Relaxed structures: Ta2Pd9Zn

In Ta2Pd9Zn, one Ta atom in 8 was replaced by Ti or W. All runs used one cell of 48 atoms, in which the atoms and the lattice relaxed.

Ta2Pd9Zn (P4/mmm), relaxed in r2SCAN (our DFT code):
{"group": "P4/mmm", "cell": {"a": 3.918, "c": 11.728}, "sites": [["Pd", "1c", 0.5, 0.5, 0], ["Pd", "2e", 0, 0.5, 0.5], ["Pd", "2h", 0.5, 0.5, 0.3359], ["Pd", "4i", 0, 0.5, 0.1692], ["Ta", "2g", 0, 0, 0.3243], ["Zn", "1a", 0, 0, 0]]}

Ta2Pd9Zn (P4/mmm), relaxed in PBEsol (our DFT code):
{"group": "P4/mmm", "cell": {"a": 3.895, "c": 11.65}, "sites": [["Pd", "1c", 0.5, 0.5, 0], ["Pd", "2e", 0, 0.5, 0.5], ["Pd", "2h", 0.5, 0.5, 0.3354], ["Pd", "4i", 0, 0.5, 0.1688], ["Ta", "2g", 0, 0, 0.3246], ["Zn", "1a", 0, 0, 0]]}

Ta2Pd9Zn (P4/mmm), relaxed in BEEF-vdW (VASP):
{"group": "P4/mmm", "cell": {"a": 3.973, "c": 11.926}, "sites": [["Pd", "1c", 0.5, 0.5, 0], ["Pd", "2e", 0, 0.5, 0.5], ["Pd", "2h", 0.5, 0.5, 0.3365], ["Pd", "4i", 0, 0.5, 0.1706], ["Ta", "2g", 0, 0, 0.3253], ["Zn", "1a", 0, 0, 0]]}

Ta2Pd9Zn (P4/mmm), relaxed in HSE06 (our DFT code):
{"group": "P4/mmm", "cell": {"a": 3.914, "c": 11.745}, "sites": [["Pd", "1c", 0.5, 0.5, 0], ["Pd", "2e", 0, 0.5, 0.5], ["Pd", "2h", 0.5, 0.5, 0.337], ["Pd", "4i", 0, 0.5, 0.1709], ["Ta", "2g", 0, 0, 0.3241], ["Zn", "1a", 0, 0, 0]]}

Ti substituting for Ta in Ta2Pd9Zn (P4/mmm), 1 in 8, relaxed in r2SCAN (our DFT code):
{"group": "I4mm", "cell": {"a": 7.832, "c": 23.414}, "sites": [["Pd", "8c", 0.2496, 0.2496, 0.6679], ["Pd", "8c", 0.2497, 0.2497, 0], ["Pd", "8c", 0.2499, 0.2499, 0.8323], ["Pd", "8d", 0, 0.2497, 0.7502], ["Pd", "8d", 0, 0.2498, 0.085], ["Pd", "8d", 0, 0.25, 0.5846], ["Pd", "8d", 0, 0.25, 0.4153], ["Pd", "8d", 0, 0.2502, 0.9153], ["Pd", "8d", 0, 0.2503, 0.2502], ["Ta", "2a", 0, 0, 0.3371], ["Ta", "2a", 0, 0, 0.6622], ["Ta", "2a", 0, 0, 0.8378], ["Ta", "4b", 0, 0.5, 0.1621], ["Ta", "4b", 0, 0.5, 0.3369], ["Ti", "2a", 0, 0, 0.1606], ["Zn", "2a", 0, 0, 0.0005], ["Zn", "2a", 0, 0, 0.4999], ["Zn", "4b", 0, 0.5, 0.0004]]}

Ti substituting for Ta in Ta2Pd9Zn (P4/mmm), 1 in 8, relaxed in PBEsol (our DFT code):
{"group": "I4mm", "cell": {"a": 7.786, "c": 23.259}, "sites": [["Pd", "8c", 0.2497, 0.2497, 0], ["Pd", "8c", 0.2498, 0.2498, 0.6676], ["Pd", "8c", 0.2499, 0.2499, 0.8325], ["Pd", "8d", 0, 0.2496, 0.0848], ["Pd", "8d", 0, 0.2498, 0.7501], ["Pd", "8d", 0, 0.25, 0.4155], ["Pd", "8d", 0, 0.25, 0.5844], ["Pd", "8d", 0, 0.2502, 0.2501], ["Pd", "8d", 0, 0.2502, 0.9155], ["Ta", "2a", 0, 0, 0.337], ["Ta", "2a", 0, 0, 0.6624], ["Ta", "2a", 0, 0, 0.8376], ["Ta", "4b", 0, 0.5, 0.1623], ["Ta", "4b", 0, 0.5, 0.3369], ["Ti", "2a", 0, 0, 0.1608], ["Zn", "2a", 0, 0, 0.0005], ["Zn", "2a", 0, 0, 0.5], ["Zn", "4b", 0, 0.5, 0.0004]]}

Ti substituting for Ta in Ta2Pd9Zn (P4/mmm), 1 in 8, relaxed in BEEF-vdW (VASP):
{"group": "I4mm", "cell": {"a": 7.945, "c": 23.806}, "sites": [["Pd", "8c", 0.2495, 0.2495, 0.6682], ["Pd", "8c", 0.2497, 0.2497, 0], ["Pd", "8c", 0.2499, 0.2499, 0.832], ["Pd", "8d", 0, 0.2497, 0.7502], ["Pd", "8d", 0, 0.2499, 0.0857], ["Pd", "8d", 0, 0.2499, 0.5853], ["Pd", "8d", 0, 0.2499, 0.4146], ["Pd", "8d", 0, 0.2502, 0.9146], ["Pd", "8d", 0, 0.2504, 0.2502], ["Ta", "2a", 0, 0, 0.3366], ["Ta", "2a", 0, 0, 0.6626], ["Ta", "2a", 0, 0, 0.8373], ["Ta", "4b", 0, 0.5, 0.1625], ["Ta", "4b", 0, 0.5, 0.3366], ["Ti", "2a", 0, 0, 0.1611], ["Zn", "2a", 0, 0, 0.0004], ["Zn", "2a", 0, 0, 0.5], ["Zn", "4b", 0, 0.5, 0.0003]]}

Ti substituting for Ta in Ta2Pd9Zn (P4/mmm), 1 in 8, relaxed in HSE06 (our DFT code):
{"group": "I4mm", "cell": {"a": 7.826, "c": 23.443}, "sites": [["Pd", "8c", 0.2494, 0.2494, 0.6684], ["Pd", "8c", 0.2497, 0.2497, 0], ["Pd", "8c", 0.2499, 0.2499, 0.8319], ["Pd", "8d", 0, 0.2497, 0.7502], ["Pd", "8d", 0, 0.2498, 0.0859], ["Pd", "8d", 0, 0.25, 0.4144], ["Pd", "8d", 0, 0.25, 0.5854], ["Pd", "8d", 0, 0.2502, 0.9145], ["Pd", "8d", 0, 0.2504, 0.2503], ["Ta", "2a", 0, 0, 0.3371], ["Ta", "2a", 0, 0, 0.6621], ["Ta", "2a", 0, 0, 0.8378], ["Ta", "4b", 0, 0.5, 0.162], ["Ta", "4b", 0, 0.5, 0.3369], ["Ti", "2a", 0, 0, 0.1601], ["Zn", "2a", 0, 0, 0.0004], ["Zn", "2a", 0, 0, 0.4999], ["Zn", "4b", 0, 0.5, 0.0004]]}

W substituting for Ta in Ta2Pd9Zn (P4/mmm), 1 in 8, relaxed in r2SCAN (our DFT code):
{"group": "I4mm", "cell": {"a": 7.827, "c": 23.47}, "sites": [["Pd", "8c", 0.2491, 0.2491, 0.1679], ["Pd", "8c", 0.2495, 0.2495, 0], ["Pd", "8c", 0.2499, 0.2499, 0.3319], ["Pd", "8d", 0, 0.2489, 0.0849], ["Pd", "8d", 0, 0.2491, 0.2499], ["Pd", "8d", 0, 0.2499, 0.4155], ["Pd", "8d", 0, 0.25, 0.9152], ["Pd", "8d", 0, 0.2502, 0.5845], ["Pd", "8d", 0, 0.2503, 0.75], ["Ta", "2a", 0, 0, 0.3381], ["Ta", "2a", 0, 0, 0.6628], ["Ta", "2a", 0, 0, 0.8376], ["Ta", "4b", 0, 0.5, 0.1621], ["Ta", "4b", 0, 0.5, 0.3377], ["W", "2a", 0, 0, 0.1622], ["Zn", "2a", 0, 0, 0.5001], ["Zn", "2a", 0, 0, 0.9996], ["Zn", "4b", 0, 0.5, 0.0004]]}

W substituting for Ta in Ta2Pd9Zn (P4/mmm), 1 in 8, relaxed in PBEsol (our DFT code):
{"group": "I4mm", "cell": {"a": 7.782, "c": 23.305}, "sites": [["Pd", "8c", 0.249, 0.249, 0.1676], ["Pd", "8c", 0.2496, 0.2496, 0], ["Pd", "8c", 0.2499, 0.2499, 0.3322], ["Pd", "8d", 0, 0.2489, 0.0847], ["Pd", "8d", 0, 0.249, 0.2499], ["Pd", "8d", 0, 0.2499, 0.4157], ["Pd", "8d", 0, 0.25, 0.9154], ["Pd", "8d", 0, 0.2502, 0.5843], ["Pd", "8d", 0, 0.2502, 0.7499], ["Ta", "2a", 0, 0, 0.3379], ["Ta", "2a", 0, 0, 0.6628], ["Ta", "2a", 0, 0, 0.8375], ["Ta", "4b", 0, 0.5, 0.1623], ["Ta", "4b", 0, 0.5, 0.3375], ["W", "2a", 0, 0, 0.1623], ["Zn", "2a", 0, 0, 0.5001], ["Zn", "2a", 0, 0, 0.9997], ["Zn", "4b", 0, 0.5, 0.0003]]}

W substituting for Ta in Ta2Pd9Zn (P4/mmm), 1 in 8, relaxed in BEEF-vdW (VASP):
{"group": "I4mm", "cell": {"a": 7.94, "c": 23.855}, "sites": [["Pd", "8c", 0.2492, 0.2492, 0.1682], ["Pd", "8c", 0.2496, 0.2496, 0], ["Pd", "8c", 0.2499, 0.2499, 0.3317], ["Pd", "8d", 0, 0.2493, 0.25], ["Pd", "8d", 0, 0.2493, 0.0855], ["Pd", "8d", 0, 0.2499, 0.4148], ["Pd", "8d", 0, 0.25, 0.9145], ["Pd", "8d", 0, 0.2501, 0.5852], ["Pd", "8d", 0, 0.2501, 0.75], ["Ta", "2a", 0, 0, 0.3375], ["Ta", "2a", 0, 0, 0.6632], ["Ta", "2a", 0, 0, 0.8371], ["Ta", "4b", 0, 0.5, 0.1626], ["Ta", "4b", 0, 0.5, 0.3371], ["W", "2a", 0, 0, 0.1627], ["Zn", "2a", 0, 0, 0.5], ["Zn", "2a", 0, 0, 0.9998], ["Zn", "4b", 0, 0.5, 0.0003]]}

W substituting for Ta in Ta2Pd9Zn (P4/mmm), 1 in 8, relaxed in HSE06 (our DFT code):
{"group": "I4mm", "cell": {"a": 7.817, "c": 23.513}, "sites": [["Pd", "8c", 0.2493, 0.2493, 0.1685], ["Pd", "8c", 0.2495, 0.2495, 0], ["Pd", "8c", 0.2496, 0.2496, 0.3313], ["Pd", "8d", 0, 0.2483, 0.0857], ["Pd", "8d", 0, 0.2489, 0.2498], ["Pd", "8d", 0, 0.2499, 0.9143], ["Pd", "8d", 0, 0.25, 0.4147], ["Pd", "8d", 0, 0.2506, 0.5853], ["Pd", "8d", 0, 0.2506, 0.7501], ["Ta", "2a", 0, 0, 0.3382], ["Ta", "2a", 0, 0, 0.6628], ["Ta", "2a", 0, 0, 0.8375], ["Ta", "4b", 0, 0.5, 0.1618], ["Ta", "4b", 0, 0.5, 0.338], ["W", "2a", 0, 0, 0.1625], ["Zn", "2a", 0, 0, 0.5002], ["Zn", "2a", 0, 0, 0.9996], ["Zn", "4b", 0, 0.5, 0.0004]]}
